Relaxed structures: Ru5NiSi6

A uniaxial stress strained Ru5NiSi6 along [010]. Positive strain is tensile. Indices refer to the conventional cell of the ordered crystal (C2/m). On the cubic axes of the simpler crystal in which Ru and Ni aren't told apart, [010] is of the type <110>. The atoms and the rest of the lattice relaxed, so that the only stress is the imposed one.

Ru5NiSi6 (C2/m), relaxed in r2SCAN (VASP):
{"group": "C2/m", "cell": {"a": 12.238, "b": 4.116, "c": 7.082, "beta": 124.57}, "sites": [["Ni", "2b", 0, 0.5, 0], ["Ru", "2c", 0, 0, 0.5], ["Ru", "4i", 0.1663, 0.5, 0.8354], ["Ru", "4i", 0.1683, 0, 0.336], ["Si", "4i", 0.079, 0, 0.9189], ["Si", "4i", 0.08, 0.5, 0.4079], ["Si", "4i", 0.247, 0.5, 0.2446]]}

Ru5NiSi6 (C2/m), -2% uniaxial strain along [010], relaxed in r2SCAN (VASP):
{"group": "C2/m", "cell": {"a": 12.389, "b": 4.033, "c": 7.147, "beta": 124.96}, "sites": [["Ni", "2b", 0, 0.5, 0], ["Ru", "2c", 0, 0, 0.5], ["Ru", "4i", 0.1653, 0, 0.3338], ["Ru", "4i", 0.1686, 0.5, 0.8331], ["Si", "4i", 0.0787, 0.5, 0.4073], ["Si", "4i", 0.08, 0, 0.9185], ["Si", "4i", 0.2464, 0.5, 0.2434]]}

Ru5NiSi6 (C2/m), -2% uniaxial strain along [010], relaxed in PBEsol (VASP):
{"group": "C2/m", "cell": {"a": 12.373, "b": 4.028, "c": 7.136, "beta": 125.02}, "sites": [["Ni", "2b", 0, 0.5, 0], ["Ru", "2c", 0, 0, 0.5], ["Ru", "4i", 0.1654, 0, 0.3338], ["Ru", "4i", 0.1685, 0.5, 0.8331], ["Si", "4i", 0.0793, 0.5, 0.4086], ["Si", "4i", 0.0804, 0, 0.9183], ["Si", "4i", 0.2468, 0.5, 0.2441]]}

Ru5NiSi6 (C2/m), -1% uniaxial strain along [010], relaxed in r2SCAN (VASP):
{"group": "C2/m", "cell": {"a": 12.284, "b": 4.074, "c": 7.108, "beta": 124.54}, "sites": [["Ni", "2b", 0, 0.5, 0], ["Ru", "2c", 0, 0, 0.5], ["Ru", "4i", 0.1668, 0.5, 0.8349], ["Ru", "4i", 0.1675, 0, 0.3353], ["Si", "4i", 0.079, 0, 0.919], ["Si", "4i", 0.0796, 0.5, 0.4078], ["Si", "4i", 0.247, 0.5, 0.2443]]}

Ru5NiSi6 (C2/m), -1% uniaxial strain along [010], relaxed in PBEsol (VASP):
{"group": "C2/m", "cell": {"a": 12.285, "b": 4.069, "c": 7.101, "beta": 124.72}, "sites": [["Ni", "2b", 0, 0.5, 0], ["Ru", "2c", 0, 0, 0.5], ["Ru", "4i", 0.1671, 0, 0.335], ["Ru", "4i", 0.1672, 0.5, 0.8344], ["Si", "4i", 0.0798, 0, 0.9186], ["Si", "4i", 0.08, 0.5, 0.4089], ["Si", "4i", 0.2473, 0.5, 0.2447]]}

Ru5NiSi6 (C2/m), +1% uniaxial strain along [010], relaxed in r2SCAN (VASP):
{"group": "C2/m", "cell": {"a": 12.204, "b": 4.157, "c": 7.061, "beta": 124.68}, "sites": [["Ni", "2b", 0, 0.5, 0], ["Ru", "2c", 0, 0, 0.5], ["Ru", "4i", 0.1661, 0.5, 0.8356], ["Ru", "4i", 0.1689, 0, 0.3366], ["Si", "4i", 0.0791, 0, 0.9188], ["Si", "4i", 0.0802, 0.5, 0.4079], ["Si", "4i", 0.2468, 0.5, 0.2448]]}

Ru5NiSi6 (C2/m), +1% uniaxial strain along [010], relaxed in PBEsol (VASP):
{"group": "C2/m", "cell": {"a": 12.2, "b": 4.151, "c": 7.052, "beta": 124.78}, "sites": [["Ni", "2b", 0, 0.5, 0], ["Ru", "2c", 0, 0, 0.5], ["Ru", "4i", 0.1664, 0.5, 0.8353], ["Ru", "4i", 0.1684, 0, 0.3362], ["Si", "4i", 0.0798, 0, 0.9184], ["Si", "4i", 0.0805, 0.5, 0.4089], ["Si", "4i", 0.2471, 0.5, 0.2452]]}

Ru5NiSi6 (C2/m), +2% uniaxial strain along [010], relaxed in r2SCAN (VASP):
{"group": "C2/m", "cell": {"a": 12.174, "b": 4.198, "c": 7.042, "beta": 124.82}, "sites": [["Ni", "2b", 0, 0.5, 0], ["Ru", "2c", 0, 0, 0.5], ["Ru", "4i", 0.1659, 0.5, 0.8358], ["Ru", "4i", 0.1694, 0, 0.3371], ["Si", "4i", 0.0792, 0, 0.9187], ["Si", "4i", 0.0803, 0.5, 0.4077], ["Si", "4i", 0.2465, 0.5, 0.2449]]}

Ru5NiSi6 (C2/m), +2% uniaxial strain along [010], relaxed in PBEsol (VASP):
{"group": "C2/m", "cell": {"a": 12.171, "b": 4.192, "c": 7.033, "beta": 124.89}, "sites": [["Ni", "2b", 0, 0.5, 0], ["Ru", "2c", 0, 0, 0.5], ["Ru", "4i", 0.1662, 0.5, 0.8355], ["Ru", "4i", 0.1689, 0, 0.3367], ["Si", "4i", 0.0799, 0, 0.9183], ["Si", "4i", 0.0806, 0.5, 0.4087], ["Si", "4i", 0.2468, 0.5, 0.2453]]}

Ru5NiSi6 (C2/m), +2% uniaxial strain along [010], other dimensions held, relaxed in r2SCAN (VASP):
{"group": "C2/m", "cell": {"a": 12.238, "b": 4.198, "c": 7.083, "beta": 124.58}, "sites": [["Ni", "2b", 0, 0.5, 0], ["Ru", "2c", 0, 0, 0.5], ["Ru", "4i", 0.1657, 0.5, 0.8361], ["Ru", "4i", 0.1693, 0, 0.3368], ["Si", "4i", 0.079, 0, 0.9187], ["Si", "4i", 0.0804, 0.5, 0.4082], ["Si", "4i", 0.2471, 0.5, 0.2452]]}

Ru5NiSi6 (C2/m), +2% uniaxial strain along [010], other dimensions held, relaxed in PBEsol (VASP):
{"group": "C2/m", "cell": {"a": 12.236, "b": 4.192, "c": 7.075, "beta": 124.71}, "sites": [["Ni", "2b", 0, 0.5, 0], ["Ru", "2c", 0, 0, 0.5], ["Ru", "4i", 0.1661, 0.5, 0.8357], ["Ru", "4i", 0.1688, 0, 0.3365], ["Si", "4i", 0.0797, 0, 0.9184], ["Si", "4i", 0.0807, 0.5, 0.4091], ["Si", "4i", 0.2473, 0.5, 0.2456]]}
